Zn2MgWO6 (P21/c)

Zn2MgWO6 was built from Ca2MgWO6 (P21/c) by replacing Ca by Zn.

How was it computed?
We optimised the atoms and lattice with plane-wave r2SCAN in VASP, keeping the symmetry. We then ran the hybrid HSE06 (VASP) on the result. For comparison we relaxed it with PBEsol (VASP).

Computing times, on virtual CPUs of a shared Intel Xeon server
Method | k-points | One run
r2SCAN (VASP) | 5×4×3 | 3.7 min on 8 CPUs
PBEsol (VASP) | 5×4×3 | 3.8 min on 2 CPUs
HSE06 (VASP) | 3×2×2 | 8.7 min on 16 CPUs
HSE06+BSE (VASP) | 5×4×3 | 20 min on 16 CPUs
One run is the wall time to compute the 20-atom cell from scratch, at fixed geometry with those k-points, plus any analysis of its bands, orbitals and charges, which differs between methods. The time of a method with +BSE in its name includes its semilocal bands and screening, but not the run whose gap it borrows.

Spin-orbit coupling is left out of the properties listed below, though the crystal holds W. Optical values are for the mean permittivity over polarisations, from direct transitions, broadened by 0.1 eV or more, and lack excitons, local fields and phonons. They have a k-mesh of their own (8×6×4), which can leave them a few per cent off. For HSE06 they come from the transitions of r2SCAN, all moved by the difference between the direct gaps, which can jump by a few tenths of an eV where that gap changes its k-point or its bands. The onset of absorption is not the band gap. In tests on known crystals, it was typically 23% too low in PBEsol and 8% too low in r2SCAN, but 9% too high with the hybrid HSE06. In tests on transparent crystals, the index at 589 nm was typically 11% too high in PBEsol and 6% too high in r2SCAN, and 3 or 4% off with the hybrid HSE06.

Where are the atoms?
The crystal is monoclinic, P21/c (No. 14), with a = 5.176 Å, b = 5.224 Å, c = 9.172 Å, β = 123.6°. Its sites are O 4e (0.237, 0.332, 0.055), 4e (0.421, 0.813, 0.077), 4e (0.145, 0.918, 0.261); Mg 2a (0, 0, 0); Zn 4e (0.234, 0.533, 0.243); W 2d (1/2, 0, 1/2).

What does the calculation predict?
Band gap (eV): r2SCAN gives 3.07, HSE06 gives 4.12, PBEsol gives 2.63
Formation energy (eV/atom): r2SCAN gives −2.173, PBEsol gives −2.010
Volume per atom (Å³): r2SCAN gives 10.33, PBEsol gives 10.32
Onset of strong absorption (10 per μm), in eV: r2SCAN gives 3.41, HSE06 gives 4.42, PBEsol gives 2.98
Reflectance at 589 nm (%): r2SCAN gives 18.0, HSE06 gives 14.9, PBEsol gives 21.8
Refractive index at 589 nm: r2SCAN gives 2.48, HSE06 gives 2.26, PBEsol gives 2.75

In r2SCAN the gap is indirect; the valence edge is mainly O p; the conduction edge is mainly W d. Excitons were added by the Bethe-Salpeter equation (HSE06+BSE, in VASP), on r2SCAN bands moved rigidly to the gap of HSE06. In tests, such excitons' binding energies lay 10 to 90% above those of published calculations. The ions are held still. In a polar crystal their screening weakens the real binding, at times severalfold if it is well under 1 eV. The equation's k-mesh and limited bands can put its refractive index 5% off, or 10% near the absorption edge. HSE06's gap is often 1 to 3 eV too narrow in a wide-gap crystal, and about 1 eV in a thin film, which puts the excitons too low by as much, and an index up to 15% too high. In HSE06+BSE, the lowest direct exciton's binding energy is 1.08 eV, the lowest bright exciton's energy is 3.56 eV, the onset of strong absorption is 3.56 eV and the mean refractive index at 589 nm is 2.37. The binding energy counts from the smallest direct gap, and that exciton is dark or weak.

What is known of its stability?
At 0 K, the machine-learned potential SevenNet-l3i5 finds no imaginary vibration in a supercell of 80 atoms.